Relaxed structures: Au5Ag4Zn4

One point defect at a time was put into Au5Ag4Zn4: Zn vacancy; Ag vacancy; Ag-on-Au antisite (next to 3 Ag, 4 Au and 5 Zn). The perfect cell has 26 atoms. Its lattice was held, and the atoms relaxed.

Au5Ag4Zn4 (P-1), relaxed in r2SCAN:
{"group": "P-1", "cell": {"a": 4.156, "b": 7.453, "c": 7.453, "alpha": 85.54, "beta": 73.81, "gamma": 73.81}, "sites": [["Ag", "2i", 0.0906, 0.5223, 0.2977], ["Ag", "2i", 0.3883, 0.7018, 0.5222], ["Au", "1a", 0, 0, 0], ["Au", "2i", 0.3062, 0.1206, 0.2662], ["Au", "2i", 0.4268, 0.266, 0.8795], ["Zn", "2i", 0.1343, 0.0965, 0.635], ["Zn", "2i", 0.2307, 0.6353, 0.9033]]}

Au5Ag4Zn4 (P-1), relaxed in PBEsol:
{"group": "P-1", "cell": {"a": 4.085, "b": 7.407, "c": 7.407, "alpha": 85.64, "beta": 73.99, "gamma": 73.99}, "sites": [["Ag", "2i", 0.0882, 0.2986, 0.5253], ["Ag", "2i", 0.3856, 0.5255, 0.7018], ["Au", "1a", 0, 0, 0], ["Au", "2i", 0.3078, 0.2599, 0.1257], ["Au", "2i", 0.433, 0.874, 0.2602], ["Zn", "2i", 0.1364, 0.6315, 0.0954], ["Zn", "2i", 0.2316, 0.9049, 0.6312]]}

A neutral Zn vacancy in Au5Ag4Zn4 (P-1), 26-atom cell, relaxed in r2SCAN:
25
Lattice="-5.0608 5.0608 2.078 5.0608 5.0608 2.078 0 0 -8.3122" pbc="T T T"
Zn -2.772 3.719 -6.287
Au -0.825 1.935 -6.218
Ag 1.182 4.096 -6.225
Ag -0.919 3.952 -4.156
Au -3.123 5.855 -4.184
Ag 1.058 6.217 -4.242
Zn -1.301 7.801 -4.219
Zn 1.336 2.321 -4.107
Au 3.134 4.236 -4.147
Au -0.681 1.964 -2.08
Ag 1.113 4.226 -2.096
Au -5.027 5.042 -2.117
Ag -1.154 5.995 -2.089
Au 0.766 8.153 -2.107
Zn -2.719 3.625 -2.029
Zn 2.743 6.415 -2.025
Zn 1.355 2.343 -0.045
Ag -0.893 3.876 0.012
Au 3.065 4.406 -0.019
Au -3.091 5.72 0.029
Ag 0.918 6.225 0.065
Zn -1.378 7.756 0.054
Au 4.948 5.146 2.105
Ag -1.093 5.917 2.097
Au 0.644 8.197 2.08

A neutral Zn vacancy in Au5Ag4Zn4 (P-1), 26-atom cell, relaxed in PBEsol:
25
Lattice="-5.0346 5.0346 2.0424 5.0346 5.0346 2.0424 0 0 -8.1698" pbc="T T T"
Zn -2.728 3.662 -6.163
Au -0.737 1.928 -6.125
Ag 1.183 4.127 -6.123
Ag 0.992 6.197 -4.151
Zn 1.369 2.329 -4.06
Ag -0.887 3.907 -4.088
Au 3.111 4.305 -4.076
Au -3.107 5.739 -4.106
Zn -1.347 7.741 -4.124
Au -5.013 5.03 -2.063
Au 0.69 8.115 -2.062
Au -0.667 1.941 -2.04
Zn -2.698 3.609 -2.007
Ag 1.124 4.19 -2.05
Ag -1.151 5.93 -2.047
Zn 2.707 6.408 -2.021
Zn 1.355 2.34 -0.017
Ag -0.882 3.865 0.007
Au 3.069 4.401 -0.016
Au -3.094 5.676 0.025
Zn -1.374 7.708 0.029
Ag 0.924 6.205 0.058
Au 0.625 8.154 2.048
Au 4.947 5.091 2.057
Ag -1.11 5.892 2.052

A neutral Ag vacancy in Au5Ag4Zn4 (P-1), 26-atom cell, relaxed in r2SCAN:
25
Lattice="-5.0608 5.0608 2.078 5.0608 5.0608 2.078 0 0 -8.3122" pbc="T T T"
Zn -2.67 3.863 -6.281
Au -0.787 1.979 -6.235
Ag 1.081 4.182 -6.216
Au 5.044 5.066 -6.206
Zn -1.311 7.691 -4.312
Zn 1.293 2.307 -4.156
Ag -0.93 3.964 -4.152
Au 3.127 4.212 -4.186
Au -3.085 5.807 -4.187
Ag 0.961 6.184 -4.163
Au -0.679 1.957 -2.063
Ag 1.132 4.19 -2.097
Ag -1.153 6.07 -2.087
Au 0.841 8.176 -2.104
Zn -2.711 3.712 -2.02
Zn 2.763 6.401 -2.034
Zn 1.432 2.307 -0.012
Ag -0.862 3.954 0.004
Au 3.06 4.376 0.031
Au -3.075 5.733 0.022
Ag 0.855 6.223 0.007
Au -0.029 10.066 -0.033
Zn -1.401 7.718 0.154
Zn 2.693 6.441 2.049
Au 0.618 8.108 2.093

A neutral Ag vacancy in Au5Ag4Zn4 (P-1), 26-atom cell, relaxed in PBEsol:
25
Lattice="-5.0346 5.0346 2.0424 5.0346 5.0346 2.0424 0 0 -8.1698" pbc="T T T"
Zn -2.641 3.795 -6.158
Au -0.706 1.955 -6.126
Ag 1.085 4.183 -6.117
Au 5.029 5.034 -6.112
Zn -1.339 7.647 -4.214
Zn 1.332 2.311 -4.092
Ag -0.902 3.921 -4.08
Au 3.104 4.279 -4.12
Au -3.07 5.716 -4.114
Ag 0.916 6.166 -4.094
Ag 1.142 4.167 -2.056
Au 0.75 8.132 -2.063
Au -0.645 1.931 -2.033
Zn -2.689 3.672 -2.003
Ag -1.158 5.994 -2.046
Zn 2.723 6.397 -2.017
Zn 1.412 2.32 0.005
Ag -0.862 3.923 0.002
Au 3.058 4.376 0.029
Au -3.067 5.686 0.029
Ag 0.85 6.194 0.009
Au -0.032 10.023 -0.021
Zn -1.396 7.674 0.122
Zn 2.676 6.424 2.026
Au 0.604 8.09 2.054

A neutral Ag-on-Au antisite (next to 3 Ag, 4 Au and 5 Zn) in Au5Ag4Zn4 (P-1), 26-atom cell, relaxed in r2SCAN:
26
Lattice="-5.0608 5.0608 2.078 5.0608 5.0608 2.078 0 0 -8.3122" pbc="T T T"
Au -0.71 1.959 -6.23
Zn -2.696 3.707 -6.192
Ag 1.113 4.187 -6.247
Zn 1.38 2.335 -4.175
Ag -0.866 3.933 -4.153
Au 3.084 4.359 -4.152
Au -3.091 5.769 -4.159
Ag 0.902 6.238 -4.181
Au 0.02 10.079 -4.161
Zn -1.398 7.789 -4.124
Au -0.757 1.94 -2.075
Zn -2.708 3.717 -2.12
Ag 1.131 4.133 -2.063
Ag -1.12 5.953 -2.07
Zn 2.726 6.403 -2.088
Au 0.721 8.149 -2.071
Zn 1.32 2.328 0.018
Ag -0.959 3.92 0.004
Au 3.107 4.281 -0.001
Au -3.119 5.806 -0.001
Ag 0.933 6.211 0.017
Zn -1.362 7.789 -0.033
Au 0.008 10.111 0.005
Ag -1.138 6.022 2.067
Zn 2.751 6.383 2.09
Ag 0.73 8.201 2.067

A neutral Ag-on-Au antisite (next to 3 Ag, 4 Au and 5 Zn) in Au5Ag4Zn4 (P-1), 26-atom cell, relaxed in PBEsol:
26
Lattice="-5.0346 5.0346 2.0424 5.0346 5.0346 2.0424 0 0 -8.1698" pbc="T T T"
Au -0.666 1.945 -6.122
Zn -2.682 3.663 -6.107
Ag 1.13 4.168 -6.134
Zn 1.383 2.335 -4.089
Ag -0.866 3.901 -4.081
Au 3.082 4.373 -4.083
Au -3.087 5.702 -4.085
Ag 0.888 6.205 -4.104
Zn -1.4 7.736 -4.069
Au 0.012 10.044 -4.085
Zn -2.686 3.663 -2.063
Au -0.678 1.931 -2.043
Ag 1.139 4.143 -2.036
Ag -1.135 5.916 -2.038
Zn 2.704 6.399 -2.044
Au 0.675 8.118 -2.04
Zn 1.359 2.332 0.007
Ag -0.91 3.887 0.002
Au 3.094 4.337 -0.003
Au -3.1 5.7 0.001
Ag 0.897 6.191 0.013
Zn -1.389 7.734 -0.019
Au 0.007 10.055 0
Ag -1.144 5.952 2.037
Zn 2.717 6.39 2.045
Ag 0.66 8.149 2.036
